Relaxed structures: AuSnSb2

Films of AuSnSb2 with (110) faces were cut to different thicknesses. Each has the bulk's composition, and bare surfaces. The in-plane lattice was held at the bulk's, and all atoms relaxed.

The (110) surface of AuSnSb2 (I-42d), 4.5 Å film, relaxed in r2SCAN:
8
Lattice="7.7745 0.0218 0 -2.5075 7.3591 0 0 0 15.4943" pbc="T T F"
Sb 2.822 6.196 6.255
Sb 0.236 2.724 6.395
Au 2.48 3.797 7.358
Sn 7.567 0.211 7.459
Sn 3.679 0.2 8.035
Au 6.367 3.808 8.137
Sb 4.123 2.735 9.099
Sb -1.065 6.185 9.239

The (110) surface of AuSnSb2 (I-42d), 4.5 Å film, relaxed in PBEsol:
8
Lattice="7.747 0.0013 0 -2.5179 7.3263 0 0 0 15.4943" pbc="T T F"
Sb 0.196 2.846 6.203
Sb 2.851 6.055 6.499
Au 2.419 3.57 7.386
Sn 7.558 0.353 7.451
Sn 3.685 0.352 8.043
Au 6.293 3.571 8.108
Sb -1.022 6.054 8.996
Sb 4.069 2.847 9.291

The (110) surface of AuSnSb2 (I-42d), 9.0 Å film, relaxed in r2SCAN:
16
Lattice="7.7745 0.0218 0 -2.5075 7.3591 0 0 0 19.9946" pbc="T T F"
Sb 2.551 6.741 6.299
Sb 0.611 2.978 6.569
Au 2.826 4.306 7.289
Sn 7.431 0.523 7.409
Au 6.63 3.066 8.603
Sn 1.161 7.115 8.753
Sb -1.442 5.892 8.95
Sb 3.933 2.594 8.955
Sb -0.188 2.212 11.045
Sb 2.68 6.274 11.04
Sn 2.415 3.435 11.241
Au 5.376 6.746 11.391
Sn 6.177 4.202 12.586
Au 4.08 0.626 12.706
Sb -0.643 6.657 13.426
Sb 3.805 3.061 13.696

The (110) surface of AuSnSb2 (I-42d), 9.0 Å film, relaxed in PBEsol:
16
Lattice="7.747 0.0013 0 -2.5179 7.3263 0 0 0 19.9946" pbc="T T F"
Sb 2.549 6.693 6.299
Sb 0.649 3.005 6.678
Au 2.848 4.324 7.399
Sn 7.386 0.528 7.47
Au 6.571 3.036 8.647
Sn 1.111 7.034 8.719
Sb -1.495 5.812 8.942
Sb 3.911 2.542 9.009
Sb 2.652 6.205 10.985
Sb -0.236 2.149 11.053
Sn 2.37 3.371 11.275
Au 5.312 6.699 11.347
Sn 6.127 4.191 12.525
Au 4.107 0.66 12.596
Sb -0.61 6.668 13.316
Sb 3.808 3.03 13.696
